Relaxed structures: K2SrSnCl6

One point defect at a time was put into K2SrSnCl6: Sr-on-K antisite (site 1 of 2); Li interstitial. The perfect cell has 30 atoms. Its lattice was held, and the atoms relaxed.

K2SrSnCl6 (R3), relaxed in r2SCAN (VASP):
{"group": "R3", "cell": {"a": 7.666, "c": 19.23}, "sites": [["Cl", "9b", 0.0212, 0.3982, 0.5473], ["Cl", "9b", 0.025, 0.621, 0.0451], ["K", "3a", 0, 0, 0.0008], ["K", "3a", 0, 0, 0.5014], ["Sn", "3a", 0, 0, 0.2861], ["Sr", "3a", 0, 0, 0.7849]]}

K2SrSnCl6 (R3), relaxed in PBEsol (VASP):
{"group": "R3", "cell": {"a": 7.588, "c": 19.16}, "sites": [["Cl", "9b", 0.0207, 0.3993, 0.5473], ["Cl", "9b", 0.0249, 0.6208, 0.0454], ["K", "3a", 0, 0, 0.0002], ["K", "3a", 0, 0, 0.5009], ["Sn", "3a", 0, 0, 0.2862], ["Sr", "3a", 0, 0, 0.7851]]}

A neutral Sr-on-K antisite (site 1 of 2) in K2SrSnCl6 (R3), 30-atom cell, spin-polarized, relaxed in r2SCAN (VASP):
30
Lattice="-3.8329 6.6388 0 3.8329 6.6388 0 0 0 -19.2297" pbc="T T T"
Sr 0 0 -19.153
Cl 1.346 2.339 -18.274
Cl -2.48 4.304 -18.274
Cl 1.134 6.635 -18.274
Sr 0 8.852 -16.855
K 0 4.426 -16.343
Cl -1.303 6.97 -15.03
Cl 2.281 8.664 -15.03
Cl -0.978 10.921 -15.03
Sn 0 0 -13.737
K 0 8.852 -12.791
Cl 0.862 2.011 -11.888
Cl -2.522 4.887 -11.888
Cl 1.66 6.38 -11.888
Sr 0 4.426 -10.608
K 0 0 -9.576
Cl -1.401 2.665 -8.704
Cl 2.225 4.093 -8.704
Cl -0.824 6.519 -8.704
Sn 0 8.852 -7.374
K 0 4.426 -6.399
Cl 1.367 7.078 -5.519
Cl -2.219 8.555 -5.519
Cl 0.852 10.922 -5.519
Sr 0 0 -4.151
K 0 8.852 -3.283
Cl -1.75 6.653 -2.085
Cl 2.779 8.436 -2.085
Cl -1.029 11.467 -2.085
Sn 0 4.426 -1.909

A neutral Sr-on-K antisite (site 1 of 2) in K2SrSnCl6 (R3), 30-atom cell, spin-polarized, relaxed in PBEsol (VASP):
30
Lattice="-3.794 6.5714 0 3.794 6.5714 0 0 0 -19.1601" pbc="T T T"
Sr 0 0 -19.081
Cl 1.336 2.339 -18.255
Cl -2.436 4.244 -18.255
Cl 1.1 6.559 -18.255
Sr 0 8.762 -16.835
K 0 4.381 -16.29
Cl -1.324 6.925 -15.022
Cl 2.253 8.534 -15.022
Cl -0.929 10.827 -15.022
Sn 0 0 -13.683
K 0 8.762 -12.784
Cl 0.847 2.003 -11.853
Cl -2.483 4.836 -11.853
Cl 1.636 6.303 -11.853
Sr 0 4.381 -10.54
K 0 0 -9.56
Cl -1.377 2.641 -8.654
Cl 2.196 4.058 -8.654
Cl -0.818 6.444 -8.654
Sn 0 8.762 -7.319
K 0 4.381 -6.352
Cl 1.35 7.025 -5.478
Cl -2.18 8.461 -5.478
Cl 0.829 10.8 -5.478
Sr 0 0 -4.12
K 0 8.762 -3.243
Cl -1.024 1.778 -2.058
Cl 2.766 4.796 -2.058
Cl -1.742 6.569 -2.058
Sn 0 4.381 -1.803

A neutral Li interstitial in K2SrSnCl6 (R3), 30-atom cell, spin-polarized, relaxed in r2SCAN (VASP):
31
Lattice="-3.8329 6.6388 0 3.8329 6.6388 0 0 0 -19.2297" pbc="T T T"
Cl -2.393 9.091 -18.49
Cl -2.054 3.945 -18.379
Cl 0.837 6.451 -18.346
K 0.046 12.988 -18.213
Sr 0.115 8.842 -17.014
K 0.011 4.421 -16.184
Cl -0.796 11.076 -15.345
Cl -1.393 7.117 -15.188
Cl 2.293 8.584 -15.101
Sn 0.022 0.093 -13.667
K -0.015 8.983 -12.899
Cl 0.841 2.163 -11.966
Cl -2.533 4.977 -11.854
Cl 1.66 6.524 -11.947
Sr 0.02 4.592 -10.593
K 0.028 0.202 -9.404
Cl 2.262 4.253 -8.791
Cl -0.731 6.766 -8.813
Cl -1.386 2.916 -8.711
Sn 0.058 9.112 -7.382
K 0.021 4.853 -6.336
Cl 0.751 11.344 -5.741
Cl 1.673 7.434 -5.627
Cl -2.309 8.847 -5.645
Sr -3.63 6.929 -3.93
K -0.035 9.213 -3.596
Cl -0.941 6.332 -2.919
Cl -0.89 11.667 -1.951
Cl 2.288 8.326 -1.948
Sn 0.58 3.392 -1.563
Li 0.906 6.445 -1.429

A neutral Li interstitial in K2SrSnCl6 (R3), 30-atom cell, spin-polarized, relaxed in PBEsol (VASP):
31
Lattice="-3.794 6.5714 0 3.794 6.5714 0 0 0 -19.1601" pbc="T T T"
Cl -2.324 9.008 -18.434
Cl -1.972 3.879 -18.319
Cl 0.881 6.382 -18.252
K 0.111 12.851 -18.235
Sr 0.142 8.755 -16.949
K 0.04 4.373 -16.1
Cl -0.745 10.971 -15.287
Cl -1.378 7.055 -15.147
Cl 2.273 8.503 -15.033
Sn 0.035 0.082 -13.635
K -0.006 8.884 -12.854
Cl 0.837 2.148 -11.929
Cl 1.647 6.438 -11.915
Cl -2.493 4.924 -11.823
Sr 0.026 4.54 -10.546
K 0.03 0.198 -9.433
Cl -0.727 6.694 -8.778
Cl -1.351 2.878 -8.67
Cl 2.229 4.227 -8.742
Sn 0.049 9.007 -7.341
K 0.002 4.77 -6.356
Cl -2.28 8.719 -5.65
Cl 0.724 11.208 -5.68
Cl 1.596 7.355 -5.579
Sr 0.171 0.295 -3.923
K -0.099 9.111 -3.562
Cl -0.993 6.244 -2.838
Cl 2.246 8.27 -1.971
Cl 2.88 4.995 -1.949
Sn 0.514 3.439 -1.517
Li 0.877 6.417 -1.403
